Relaxed structures: TaNb2CN2

In TaNb2CN2, one N atom in 16 (next to 3 Nb and 3 Ta) was replaced by O or Cl. All runs used one cell of 48 atoms, in which the atoms and the lattice relaxed.

TaNb2CN2 (P-6m2), relaxed in r2SCAN:
{"group": "P-6m2", "cell": {"a": 3.008, "c": 16.555}, "sites": [["C", "2g", 0, 0, 0.4163], ["N", "2g", 0, 0, 0.083], ["N", "2g", 0, 0, 0.2491], ["Nb", "2h", "1/3", "2/3", 0.3373], ["Nb", "2i", "2/3", "1/3", 0.1682], ["Ta", "1c", "1/3", "2/3", 0], ["Ta", "1f", "2/3", "1/3", 0.5]]}

TaNb2CN2 (P-6m2), relaxed in PBEsol:
{"group": "P-6m2", "cell": {"a": 2.994, "c": 16.39}, "sites": [["C", "2g", 0, 0, 0.4159], ["N", "2g", 0, 0, 0.083], ["N", "2g", 0, 0, 0.2487], ["Nb", "2h", "1/3", "2/3", 0.3364], ["Nb", "2i", "2/3", "1/3", 0.1679], ["Ta", "1c", "1/3", "2/3", 0], ["Ta", "1f", "2/3", "1/3", 0.5]]}

TaNb2CN2 (P-6m2), relaxed in HSE06:
{"group": "P-6m2", "cell": {"a": 2.993, "c": 16.446}, "sites": [["C", "2g", 0, 0, 0.416], ["N", "2g", 0, 0, 0.0835], ["N", "2g", 0, 0, 0.2492], ["Nb", "2h", "1/3", "2/3", 0.3372], ["Nb", "2i", "2/3", "1/3", 0.1684], ["Ta", "1c", "1/3", "2/3", 0], ["Ta", "1f", "2/3", "1/3", 0.5]]}

O substituting for N (next to 3 Nb and 3 Ta) in TaNb2CN2 (P-6m2), 1 in 16, relaxed in r2SCAN:
{"group": "P3m1", "cell": {"a": 6.009, "c": 16.62}, "sites": [["C", "1a", 0, 0, 0.4167], ["C", "1a", 0, 0, 0.5837], ["C", "3d", 0.0002, 0.5001, 0.4168], ["C", "3d", 0.5, 0.0001, 0.5837], ["N", "1a", 0, 0, 0.2487], ["N", "1a", 0, 0, 0.7506], ["N", "1a", 0, 0, 0.9174], ["N", "3d", 0.0004, 0.5002, 0.083], ["N", "3d", 0.0004, 0.5002, 0.9167], ["N", "3d", 0.5001, 0.0002, 0.7505], ["N", "3d", 0.5003, 0.0006, 0.2495], ["Nb", "1b", "1/3", "2/3", 0.1681], ["Nb", "1b", "1/3", "2/3", 0.8308], ["Nb", "1c", "2/3", "1/3", 0.3386], ["Nb", "1c", "2/3", "1/3", 0.6624], ["Nb", "3d", 0.1665, 0.333, 0.3381], ["Nb", "3d", 0.1667, 0.3334, 0.6624], ["Nb", "3d", 0.3331, 0.1665, 0.8311], ["Nb", "3d", 0.3378, 0.1689, 0.1698], ["O", "1a", 0, 0, 0.0825], ["Ta", "1b", "1/3", "2/3", 0.5001], ["Ta", "1c", "2/3", "1/3", 0.0002], ["Ta", "3d", 0.1689, 0.3378, 0.9982], ["Ta", "3d", 0.3332, 0.1666, 0.5003]]}

O substituting for N (next to 3 Nb and 3 Ta) in TaNb2CN2 (P-6m2), 1 in 16, relaxed in PBEsol:
{"group": "P3m1", "cell": {"a": 5.985, "c": 16.437}, "sites": [["C", "1a", 0, 0, 0.4162], ["C", "1a", 0, 0, 0.5841], ["C", "3d", 0.0002, 0.5001, 0.4163], ["C", "3d", 0.5, 0.0001, 0.5841], ["N", "1a", 0, 0, 0.2482], ["N", "1a", 0, 0, 0.751], ["N", "1a", 0, 0, 0.9174], ["N", "3d", 0.0002, 0.5001, 0.9166], ["N", "3d", 0.0004, 0.5002, 0.083], ["N", "3d", 0.5001, 0.0002, 0.7509], ["N", "3d", 0.5002, 0.0005, 0.2492], ["Nb", "1b", "1/3", "2/3", 0.1678], ["Nb", "1b", "1/3", "2/3", 0.8313], ["Nb", "1c", "2/3", "1/3", 0.3375], ["Nb", "1c", "2/3", "1/3", 0.6634], ["Nb", "3d", 0.1665, 0.3331, 0.3371], ["Nb", "3d", 0.1667, 0.3334, 0.6633], ["Nb", "3d", 0.3331, 0.1665, 0.8315], ["Nb", "3d", 0.3378, 0.1689, 0.1695], ["O", "1a", 0, 0, 0.0825], ["Ta", "1b", "1/3", "2/3", 0.5001], ["Ta", "1c", "2/3", "1/3", 0.0002], ["Ta", "3d", 0.1689, 0.3378, 0.9983], ["Ta", "3d", 0.3332, 0.1666, 0.5002]]}

O substituting for N (next to 3 Nb and 3 Ta) in TaNb2CN2 (P-6m2), 1 in 16, relaxed in HSE06:
{"group": "P3m1", "cell": {"a": 5.982, "c": 16.509}, "sites": [["C", "1a", 0, 0, 0.4164], ["C", "1a", 0, 0, 0.584], ["C", "3d", 0.0003, 0.5002, 0.4166], ["C", "3d", 0.5001, 0.0001, 0.5839], ["N", "1a", 0, 0, 0.2487], ["N", "1a", 0, 0, 0.7505], ["N", "1a", 0, 0, 0.9169], ["N", "3d", 0.0004, 0.5002, 0.0835], ["N", "3d", 0.0004, 0.5002, 0.9163], ["N", "3d", 0.5001, 0.0002, 0.7504], ["N", "3d", 0.5003, 0.0006, 0.2495], ["Nb", "1b", "1/3", "2/3", 0.1682], ["Nb", "1b", "1/3", "2/3", 0.8307], ["Nb", "1c", "2/3", "1/3", 0.3385], ["Nb", "1c", "2/3", "1/3", 0.6624], ["Nb", "3d", 0.1665, 0.333, 0.3381], ["Nb", "3d", 0.1667, 0.3334, 0.6623], ["Nb", "3d", 0.3331, 0.1665, 0.831], ["Nb", "3d", 0.3378, 0.1689, 0.1699], ["O", "1a", 0, 0, 0.083], ["Ta", "1b", "1/3", "2/3", 0.5002], ["Ta", "1c", "2/3", "1/3", 0.0001], ["Ta", "3d", 0.1688, 0.3376, 0.9983], ["Ta", "3d", 0.3332, 0.1666, 0.5003]]}

Cl substituting for N (next to 3 Nb and 3 Ta) in TaNb2CN2 (P-6m2), 1 in 16, relaxed in r2SCAN:
{"group": "P3m1", "cell": {"a": 6.042, "c": 16.754}, "sites": [["C", "1a", 0, 0, 0.4186], ["C", "1a", 0, 0, 0.5837], ["C", "3d", 0.0001, 0.5, 0.4185], ["C", "3d", 0.5001, 0.0002, 0.5837], ["Cl", "1a", 0, 0, 0.0836], ["N", "1a", 0, 0, 0.2532], ["N", "1a", 0, 0, 0.7489], ["N", "1a", 0, 0, 0.9131], ["N", "3d", 0.0003, 0.5001, 0.0819], ["N", "3d", 0.0053, 0.5026, 0.2524], ["N", "3d", 0.5, 0.0001, 0.749], ["N", "3d", 0.5023, 0.0047, 0.9138], ["Nb", "1b", "1/3", "2/3", 0.1679], ["Nb", "1b", "1/3", "2/3", 0.8285], ["Nb", "1c", "2/3", "1/3", 0.3412], ["Nb", "1c", "2/3", "1/3", 0.6614], ["Nb", "3d", 0.1665, 0.3329, 0.3407], ["Nb", "3d", 0.1667, 0.3334, 0.6614], ["Nb", "3d", 0.3328, 0.1664, 0.8286], ["Nb", "3d", 0.3483, 0.1741, 0.1758], ["Ta", "1b", "1/3", "2/3", 0.501], ["Ta", "1c", "2/3", "1/3", 0], ["Ta", "3d", 0.1746, 0.3492, 0.9926], ["Ta", "3d", 0.3332, 0.1666, 0.5012]]}

Cl substituting for N (next to 3 Nb and 3 Ta) in TaNb2CN2 (P-6m2), 1 in 16, relaxed in PBEsol:
{"group": "P3m1", "cell": {"a": 6.017, "c": 16.56}, "sites": [["C", "1a", 0, 0, 0.4181], ["C", "1a", 0, 0, 0.584], ["C", "3d", 0.5, 0.0001, 0.418], ["C", "3d", 0.5001, 0.0002, 0.584], ["Cl", "1a", 0, 0, 0.0837], ["N", "1a", 0, 0, 0.2526], ["N", "1a", 0, 0, 0.7492], ["N", "1a", 0, 0, 0.9133], ["N", "3d", 0.0001, 0.5001, 0.7494], ["N", "3d", 0.0002, 0.5001, 0.0822], ["N", "3d", 0.0069, 0.5035, 0.2521], ["N", "3d", 0.5031, 0.0062, 0.9137], ["Nb", "1b", "1/3", "2/3", 0.1676], ["Nb", "1b", "1/3", "2/3", 0.8292], ["Nb", "1c", "2/3", "1/3", 0.3399], ["Nb", "1c", "2/3", "1/3", 0.6622], ["Nb", "3d", 0.1666, 0.3331, 0.3397], ["Nb", "3d", 0.1667, 0.3335, 0.6623], ["Nb", "3d", 0.333, 0.1665, 0.829], ["Nb", "3d", 0.348, 0.174, 0.1755], ["Ta", "1b", "1/3", "2/3", 0.5008], ["Ta", "1c", "2/3", "1/3", 0.0001], ["Ta", "3d", 0.1744, 0.3488, 0.9928], ["Ta", "3d", 0.3331, 0.1666, 0.5011]]}

Cl substituting for N (next to 3 Nb and 3 Ta) in TaNb2CN2 (P-6m2), 1 in 16, relaxed in HSE06:
{"group": "P3m1", "cell": {"a": 6.014, "c": 16.636}, "sites": [["C", "1a", 0, 0, 0.4183], ["C", "1a", 0, 0, 0.584], ["C", "3d", 0.0002, 0.5001, 0.4182], ["C", "3d", 0.5001, 0.0003, 0.584], ["Cl", "1a", 0, 0, 0.0841], ["N", "1a", 0, 0, 0.2532], ["N", "1a", 0, 0, 0.7488], ["N", "1a", 0, 0, 0.9128], ["N", "3d", 0.0002, 0.5001, 0.0825], ["N", "3d", 0.0053, 0.5026, 0.2523], ["N", "3d", 0.5001, 0.0001, 0.749], ["N", "3d", 0.5023, 0.0046, 0.9135], ["Nb", "1b", "1/3", "2/3", 0.168], ["Nb", "1b", "1/3", "2/3", 0.8285], ["Nb", "1c", "2/3", "1/3", 0.3411], ["Nb", "1c", "2/3", "1/3", 0.6614], ["Nb", "3d", 0.1665, 0.3329, 0.3406], ["Nb", "3d", 0.1667, 0.3334, 0.6614], ["Nb", "3d", 0.3329, 0.1665, 0.8286], ["Nb", "3d", 0.3483, 0.1741, 0.1758], ["Ta", "1b", "1/3", "2/3", 0.5009], ["Ta", "1c", "2/3", "1/3", 0.9999], ["Ta", "3d", 0.1743, 0.3487, 0.9927], ["Ta", "3d", 0.3332, 0.1666, 0.5012]]}
